Relaxed structures: Rb4SSe

One point defect at a time was put into Rb4SSe: S vacancy; S-on-Se antisite. The perfect cell has 48 atoms. Its lattice was held, and the atoms relaxed.

Rb4SSe (P4/mmm), relaxed in HSE06:
{"group": "P4/mmm", "cell": {"a": 5.599, "c": 7.934}, "sites": [["Rb", "4i", 0, 0.5, 0.2567], ["S", "1d", 0.5, 0.5, 0.5], ["Se", "1a", 0, 0, 0]]}

Rb4SSe (P4/mmm), relaxed in r2SCAN+rVV10:
{"group": "P4/mmm", "cell": {"a": 5.541, "c": 7.855}, "sites": [["Rb", "4i", 0, 0.5, 0.2572], ["S", "1d", 0.5, 0.5, 0.5], ["Se", "1a", 0, 0, 0]]}

A neutral S vacancy in Rb4SSe (P4/mmm), 48-atom cell, relaxed in HSE06:
{"group": "I4/mmm", "cell": {"a": 15.838, "c": 15.867}, "sites": [["Rb", "16m", 0.1243, 0.1243, 0.3791], ["Rb", "16m", 0.132, 0.132, 0.1277], ["Rb", "32o", 0.124, 0.3757, 0.3791], ["S", "2b", 0, 0, 0.5], ["S", "4c", 0, 0.5, 0], ["S", "8h", 0.2482, 0.2482, 0.5], ["Se", "16n", 0, 0.2515, 0.2513]]}

A neutral S vacancy in Rb4SSe (P4/mmm), 48-atom cell, relaxed in PBEsol:
{"group": "I4/mmm", "cell": {"a": 15.612, "c": 15.644}, "sites": [["Rb", "16m", 0.1243, 0.1243, 0.3791], ["Rb", "16m", 0.1321, 0.1321, 0.1277], ["Rb", "32o", 0.124, 0.3757, 0.3791], ["S", "2b", 0, 0, 0.5], ["S", "4c", 0, 0.5, 0], ["S", "8h", 0.2485, 0.2485, 0.5], ["Se", "16n", 0, 0.2512, 0.251]]}

A neutral S vacancy in Rb4SSe (P4/mmm), 48-atom cell, relaxed in r2SCAN:
{"group": "I4/mmm", "cell": {"a": 15.808, "c": 15.84}, "sites": [["Rb", "16m", 0.1243, 0.1243, 0.3791], ["Rb", "16m", 0.1322, 0.1322, 0.1279], ["Rb", "32o", 0.1241, 0.3758, 0.3793], ["S", "2b", 0, 0, 0.5], ["S", "4c", 0, 0.5, 0], ["S", "8h", 0.2482, 0.2482, 0.5], ["Se", "16n", 0, 0.2515, 0.2514]]}

A neutral S vacancy in Rb4SSe (P4/mmm), 48-atom cell, relaxed in r2SCAN+rVV10:
{"group": "I4/mmm", "cell": {"a": 15.674, "c": 15.71}, "sites": [["Rb", "16m", 0.1243, 0.1243, 0.3792], ["Rb", "16m", 0.1319, 0.1319, 0.1276], ["Rb", "32o", 0.1241, 0.3757, 0.3793], ["S", "2b", 0, 0, 0.5], ["S", "4c", 0, 0.5, 0], ["S", "8h", 0.2483, 0.2483, 0.5], ["Se", "16n", 0, 0.2514, 0.2513]]}

A neutral S-on-Se antisite in Rb4SSe (P4/mmm), 48-atom cell, relaxed in HSE06:
{"group": "I4/mmm", "cell": {"a": 15.838, "c": 15.867}, "sites": [["Rb", "16m", 0.1226, 0.1226, 0.1258], ["Rb", "16m", 0.1252, 0.1252, 0.3712], ["Rb", "32o", 0.1252, 0.3747, 0.1286], ["S", "2a", 0, 0, 0], ["S", "16n", 0, 0.2492, 0.2491], ["Se", "2b", 0, 0, 0.5], ["Se", "4c", 0, 0.5, 0], ["Se", "8h", 0.2493, 0.2493, 0]]}

A neutral S-on-Se antisite in Rb4SSe (P4/mmm), 48-atom cell, relaxed in PBEsol:
{"group": "I4/mmm", "cell": {"a": 15.612, "c": 15.644}, "sites": [["Rb", "16m", 0.1226, 0.1226, 0.1258], ["Rb", "16m", 0.1252, 0.1252, 0.3711], ["Rb", "32o", 0.1252, 0.3747, 0.1286], ["S", "2a", 0, 0, 0], ["S", "16n", 0, 0.2492, 0.2491], ["Se", "2b", 0, 0, 0.5], ["Se", "4c", 0, 0.5, 0], ["Se", "8h", 0.2493, 0.2493, 0]]}

A neutral S-on-Se antisite in Rb4SSe (P4/mmm), 48-atom cell, relaxed in r2SCAN:
{"group": "I4/mmm", "cell": {"a": 15.808, "c": 15.84}, "sites": [["Rb", "16m", 0.1225, 0.1225, 0.1258], ["Rb", "16m", 0.1252, 0.1252, 0.3711], ["Rb", "32o", 0.1252, 0.3747, 0.1287], ["S", "2a", 0, 0, 0], ["S", "16n", 0, 0.2492, 0.249], ["Se", "2b", 0, 0, 0.5], ["Se", "4c", 0, 0.5, 0], ["Se", "8h", 0.2492, 0.2492, 0]]}

A neutral S-on-Se antisite in Rb4SSe (P4/mmm), 48-atom cell, relaxed in r2SCAN+rVV10:
{"group": "I4/mmm", "cell": {"a": 15.674, "c": 15.71}, "sites": [["Rb", "16m", 0.1225, 0.1225, 0.1259], ["Rb", "16m", 0.1252, 0.1252, 0.371], ["Rb", "32o", 0.1252, 0.3747, 0.3712], ["S", "2a", 0, 0, 0], ["S", "16n", 0, 0.2491, 0.249], ["Se", "2b", 0, 0, 0.5], ["Se", "4c", 0, 0.5, 0], ["Se", "8h", 0.2492, 0.2492, 0]]}
